Relaxed structures: CaTe

The crystal structure of CaTe at 1.5 GPa was changed from NiAs type to rocksalt, wurtzite, Pm-3m or zinc blende. The composition was held, and the atoms and the lattice relaxed at 1.5 GPa within each structure's symmetry.

CaTe (P63/mmc), at 1.5 GPa, started as NiAs type, relaxed in r2SCAN+rVV10 (VASP):
{"group": "P6_3/mmc", "cell": {"a": 4.387, "c": 7.538}, "sites": [["Ca", "2a", 0, 0, 0], ["Te", "2c", "1/3", "2/3", 0.25]]}

CaTe (Fm-3m), at 1.5 GPa, relaxed in r2SCAN (our DFT code):
{"group": "Fm-3m", "cell": {"a": 6.307}, "sites": [["Ca", "4a", 0, 0, 0], ["Te", "4b", 0, 0, 0.5]]}

CaTe (Fm-3m), at 1.5 GPa, relaxed in r2SCAN+rVV10 (VASP):
{"group": "Fm-3m", "cell": {"a": 6.287}, "sites": [["Ca", "4a", 0, 0, 0], ["Te", "4b", 0, 0, 0.5]]}

CaTe (P63/mmc), at 1.5 GPa, started as wurtzite, relaxed in r2SCAN (our DFT code):
{"group": "P6_3/mmc", "cell": {"a": 5.309, "c": 6.244}, "sites": [["Ca", "2d", "1/3", "2/3", 0.75], ["Te", "2c", "1/3", "2/3", 0.25]]}

CaTe (P63/mmc), at 1.5 GPa, started as wurtzite, relaxed in PBEsol (VASP):
{"group": "P6_3/mmc", "cell": {"a": 5.261, "c": 6.163}, "sites": [["Ca", "2d", "1/3", "2/3", 0.75], ["Te", "2c", "1/3", "2/3", 0.25]]}

CaTe (P63/mmc), at 1.5 GPa, started as wurtzite, relaxed in r2SCAN+rVV10 (VASP):
{"group": "P6_3/mmc", "cell": {"a": 5.294, "c": 6.235}, "sites": [["Ca", "2d", "1/3", "2/3", 0.75], ["Te", "2c", "1/3", "2/3", 0.25]]}

CaTe (Pm-3m), at 1.5 GPa, relaxed in r2SCAN (our DFT code):
{"group": "Pm-3m", "cell": {"a": 3.876}, "sites": [["Ca", "1a", 0, 0, 0], ["Te", "1b", 0.5, 0.5, 0.5]]}

CaTe (Pm-3m), at 1.5 GPa, relaxed in r2SCAN+rVV10 (VASP):
{"group": "Pm-3m", "cell": {"a": 3.865}, "sites": [["Ca", "1a", 0, 0, 0], ["Te", "1b", 0.5, 0.5, 0.5]]}

CaTe (F-43m), at 1.5 GPa, relaxed in r2SCAN (our DFT code):
{"group": "F-43m", "cell": {"a": 6.962}, "sites": [["Ca", "4a", 0, 0, 0], ["Te", "4d", 0.25, 0.25, 0.75]]}

CaTe (F-43m), at 1.5 GPa, relaxed in PBEsol (VASP):
{"group": "F-43m", "cell": {"a": 6.897}, "sites": [["Ca", "4a", 0, 0, 0], ["Te", "4d", 0.25, 0.25, 0.75]]}

CaTe (F-43m), at 1.5 GPa, relaxed in r2SCAN+rVV10 (VASP):
{"group": "F-43m", "cell": {"a": 6.946}, "sites": [["Ca", "4a", 0, 0, 0], ["Te", "4d", 0.25, 0.25, 0.75]]}
